Relaxed structures: RuAs2

Hydrostatic pressure was applied to RuAs2. The atoms and the lattice relaxed at each pressure.

RuAs2 (Pnnm), at 2 GPa, relaxed in PBEsol (Quantum ESPRESSO):
{"group": "Pnnm", "cell": {"a": 5.42, "b": 6.156, "c": 2.954}, "sites": [["As", "4g", 0.1704, 0.3647, 0], ["Ru", "2a", 0, 0, 0]]}

RuAs2 (Pnnm), at 4 GPa, relaxed in PBEsol (Quantum ESPRESSO):
{"group": "Pnnm", "cell": {"a": 5.404, "b": 6.137, "c": 2.939}, "sites": [["As", "4g", 0.1699, 0.3647, 0], ["Ru", "2a", 0, 0, 0]]}

RuAs2 (Pnnm), at 6 GPa, relaxed in PBEsol (Quantum ESPRESSO):
{"group": "Pnnm", "cell": {"a": 5.389, "b": 6.119, "c": 2.925}, "sites": [["As", "4g", 0.1695, 0.3646, 0], ["Ru", "2a", 0, 0, 0]]}
